Cubic Ba2MgSeO6 from first principles

Ba2MgSeO6 was modelled from Ba2CaSeO6 (Fm-3m) by replacing Ca by Mg.

HSE06: hybrid DFT (our DFT code), gave the structure
G0W0@r2SCAN: many-body GW (VASP), at the HSE06 geometry
r2SCAN: meta-GGA DFT (our DFT code), relaxed for itself
RPA@r2SCAN: random-phase approximation (VASP), at the HSE06 geometry

Computing times, on virtual CPUs of a shared AMD EPYC server
Method | k-points | One run
HSE06 (our DFT code) | 5×5×5 | 30 s on 2 CPUs
HSE06 (VASP) | 3×3×3 | not given
r2SCAN (our DFT code) | 5×5×5 | 19 s on 1 CPU
mBEEF (VASP) | 5×5×5 | not given
HSEsol+SOC (our DFT code) | 3×3×3 | 92 s on 2 CPUs
G0W0@r2SCAN (VASP) | 3×3×3 | not given
evGW0@PBEsol (VASP) | 3×3×3 | not given
RPA@r2SCAN (VASP) | n/a | not given
One run is the wall time to compute the 10-atom cell from scratch, at fixed geometry with those k-points, plus any analysis of its bands, orbitals and charges, which differs between methods. Semilocal runs correct the energies, forces and stresses of HSE06 (VASP) for a coarse k-mesh, and a single run's time leaves them out. The RPA's time for a cell covers about twenty starts of its program, on the primitive cell and several k-meshes, which count as one run.

The G0W0@r2SCAN gap is rough, as its basis and k-mesh aren't fully converged. The RPA's numerical error is about 5 meV per atom in a crystal with a clear gap and 15 in one without, or at times three times that, so it doesn't resolve smaller differences.

{"space_group": "Fm-3m (No. 225)", "abc_angstrom": [7.943, 7.943, 7.943], "angles": [90, 90, 90], "sites": [["O", "24e", 0, 0, 0.2716], ["Mg", "4a", 0, 0, 0], ["Se", "4b", 0, 0, 0.5], ["Ba", "8c", 0.25, 0.25, 0.25]]}

Mg has 6 O at 2.16 Å; Se has 6 O at 1.81 Å.

Band gap (eV): HSE06 gives 2.89, G0W0@r2SCAN gives 3.37, r2SCAN gives 1.52
Formation energy (eV/atom): HSE06 gives −2.065, r2SCAN gives −2.236, RPA@r2SCAN gives −2.315
Volume per atom (Å³): HSE06 gives 12.53, r2SCAN gives 12.65
Harmonic-mean electron mass (m_e): r2SCAN gives 0.334

In HSE06 the gap is direct; the valence edge is mainly O p; the conduction edge is mainly Se s and O p. The self-consistent evGW0@PBEsol in the program VASP gives a band gap of 3.38 eV.

At 0 K, PBEsol in the program VASP finds no imaginary vibration at the zone centre.